Monoclinic Co2Pt3Ni2 from first principles

Co2Pt3Ni2 was built from Fe2Pt3Ni2 (Cm; itself made from Ni by substitution) by replacing Fe by Co.

VASP relaxed the cell in r2SCAN, with PBE PAW potentials (Co, Ni, Pt), a 500 eV cutoff, Gaussian smearing of 0.1 eV. That geometry also served for optPBE-vdW (VASP). A copy was also relaxed with PBEsol (VASP) and the machine-learned potential MACE-MPA-0.

Computing times, on virtual CPUs of a shared Intel Xeon server
Method | k-points | One run
r2SCAN (VASP) | 14×14×5 | not given
r2SCAN (GPAW) | 14×14×5 | 1.7 h on 8 CPUs
PBEsol (VASP) | 14×14×5 | not given
optPBE-vdW (VASP) | 14×14×5 | not given
MACE-MPA-0 | n/a | under 1 s on 1 CPU
PBEsol+DMFT (w2dynamics) | 14×14×4 | not given
One run is the wall time to compute the 7-atom cell from scratch, at fixed geometry with those k-points, plus any analysis of its bands, orbitals and charges, which differs between methods. DMFT's k-points and times are for primitive cells, which can have fewer atoms, and one run covers its bands and all the iterations of its loop.

optPBE-vdW is a nonlocal van der Waals functional whose exchange was fitted to molecular dimers. The density of states is a broadened average over interpolated bands, and can be 20% or more from the value at the Fermi level itself. The spins were started parallel, and another order may lie lower.

Property | Method and value
Formation energy (eV/atom) | r2SCAN gives −0.066, PBEsol gives −0.025, MACE-MPA-0 gives −0.036
Spin moment per atom (μB) | r2SCAN gives 0.92, PBEsol gives 0.83, optPBE-vdW gives 0.83
Volume per atom (Å³) | r2SCAN gives 12.97, PBEsol gives 12.62, MACE-MPA-0 gives 13.27
Bulk modulus (GPa) | MACE-MPA-0 gives 228
Density of states at E_F (states/eV per atom) | r2SCAN gives 0.93, PBEsol gives 1.23, optPBE-vdW gives 1.26

It has no band gap in r2SCAN, and the states at the Fermi level are mainly Co d, Ni d and Pt d. Dynamical mean-field theory (PBEsol+DMFT in w2dynamics; U = 7.3 eV and J = 0.88 eV on Co d; U = 8.5 eV and J = 0.93 eV on Ni d) describes the paramagnet at 600 K. Such results depend on U and J. The paramagnet is a metal whose quasiparticles are damped, so its mass enhancement is rough. It has a mass enhancement of 3.4 and unscreened d moments of up to 1.6 μB.

At 0 K, MACE-MPA-0 finds no imaginary vibration in a supercell of 56 atoms.

The crystal is monoclinic (Cm). Its primitive cell in extended XYZ format, in Å:
7
Lattice="-0.3617 4.3399 -1.3381 -0.3617 4.3399 1.3381 7.8205 -0.0186 0" pbc="T T T"
Co 7.029 8.651 0
Co 5.22 3.739 0
Ni 4.374 1.229 0
Ni 2.853 7.422 0
Pt 1.961 4.929 0
Pt 6.056 6.183 0
Pt 0.896 2.491 0